Relaxed structures: CdZn4Se5

The amount of Sb in CdZn4Se5 was varied, by putting it in place of one Se atom (site 3 of 5) in cells of 30 and 10 atoms. In each cell the atoms and the lattice relaxed.

CdZn4Se5 (R3m), relaxed in RPBE (SIESTA):
{"group": "R3m", "cell": {"a": 4.209, "c": 51.774}, "sites": [["Cd", "3a", 0, 0, 0.0008], ["Se", "3a", 0, 0, 0.0533], ["Se", "3a", 0, 0, 0.2482], ["Se", "3a", 0, 0, 0.4516], ["Se", "3a", 0, 0, 0.6463], ["Se", "3a", 0, 0, 0.8499], ["Zn", "3a", 0, 0, 0.1991], ["Zn", "3a", 0, 0, 0.4025], ["Zn", "3a", 0, 0, 0.5974], ["Zn", "3a", 0, 0, 0.8008]]}

Sb substituting for Se (site 3 of 5) in CdZn4Se5 (R3m), 6.67% Sb, relaxed in PBEsol (VASP):
30
Lattice="-0.0009 7.0265 0.0017 6.0837 3.5124 0.0033 -2.0347 -1.1747 -16.7338" pbc="T T T"
Cd -0.006 2.335 -16.681
Cd 4.054 2.34 -16.651
Cd 2.018 5.853 -16.679
Se -0.007 2.326 -14.061
Se 2.01 5.858 -14.06
Se 4.06 2.344 -14.041
Zn 2.032 1.173 -13.274
Zn -0.004 4.661 -13.275
Zn 4.033 4.692 -13.273
Se 2.042 1.179 -10.838
Se -0.007 4.656 -10.839
Se 4.028 4.693 -10.837
Zn -0.008 -0.005 -10.101
Zn 2.02 3.509 -10.015
Zn 4.048 7.022 -10.013
Sb 0 0 -7.56
Se 2.025 3.511 -7.539
Se 4.052 7.025 -7.538
Zn 3.991 2.304 -6.682
Zn -0.004 2.415 -6.683
Zn 2.088 5.815 -6.681
Se 4.036 2.33 -4.233
Se -0.001 2.368 -4.233
Se 2.049 5.842 -4.231
Zn 2.013 1.162 -3.469
Zn 0 4.701 -3.46
Zn 4.07 4.676 -3.458
Se 2.022 1.168 -1.036
Se 0.001 4.695 -1.026
Se 4.066 4.68 -1.024

Sb substituting for Se (site 3 of 5) in CdZn4Se5 (R3m), 6.67% Sb, relaxed in RPBE (SIESTA):
30
Lattice="0.0015 7.3122 0.0034 6.3348 3.6574 0.0068 -2.1256 -1.2272 -17.4218" pbc="T T T"
Cd -0.012 2.427 -17.379
Cd 4.212 2.432 -17.351
Cd 2.098 6.088 -17.375
Se -0.011 2.417 -14.662
Se 2.089 6.094 -14.659
Se 4.223 2.438 -14.644
Zn 2.114 1.22 -13.839
Zn -0.007 4.846 -13.84
Zn 4.194 4.883 -13.837
Se 2.123 1.226 -11.3
Se -0.01 4.84 -11.303
Se 4.188 4.884 -11.3
Zn -0.014 -0.008 -10.527
Zn 2.101 3.65 -10.446
Zn 4.213 7.307 -10.442
Sb -0.005 -0.003 -7.892
Se 2.104 3.655 -7.852
Se 4.219 7.307 -7.849
Zn 4.156 2.4 -6.933
Zn -0.004 2.5 -6.928
Zn 2.164 6.059 -6.925
Se 4.203 2.426 -4.384
Se -0.001 2.461 -4.383
Se 2.132 6.081 -4.379
Zn 2.097 1.211 -3.576
Zn -0.001 4.891 -3.571
Zn 4.237 4.866 -3.568
Se 2.106 1.216 -1.043
Se 0.003 4.883 -1.037
Se 4.232 4.873 -1.033

Sb substituting for Se (site 3 of 5) in CdZn4Se5 (R3m), 20% Sb, spin-polarized, relaxed in PBEsol (VASP):
10
Lattice="4.0372 0 0 -2.0186 -3.4963 0 0 2.3309 -17.2777" pbc="T T T"
Cd 2.019 -1.165 -17.189
Se 2.019 -1.165 -14.579
Zn 2.019 1.165 -13.779
Se 2.019 1.165 -11.346
Zn 0 0 -10.52
Sb 0 0 -7.901
Zn 2.019 -1.165 -6.661
Se 2.019 -1.165 -4.25
Zn 0 -2.331 -3.453
Se 0 -2.331 -1.029

Sb substituting for Se (site 3 of 5) in CdZn4Se5 (R3m), 20% Sb, spin-polarized, relaxed in RPBE (SIESTA):
10
Lattice="4.2082 0 0 -2.1041 -3.6444 0 0 2.4296 -17.9255" pbc="T T T"
Cd 2.104 -1.215 -17.853
Se 2.104 -1.215 -15.148
Zn 2.104 1.215 -14.316
Se 2.104 1.215 -11.784
Zn 0 0 -10.929
Sb 0 0 -8.195
Zn 2.104 -1.215 -6.903
Se 2.104 -1.215 -4.388
Zn 0 -2.43 -3.558
Se 0 -2.43 -1.035
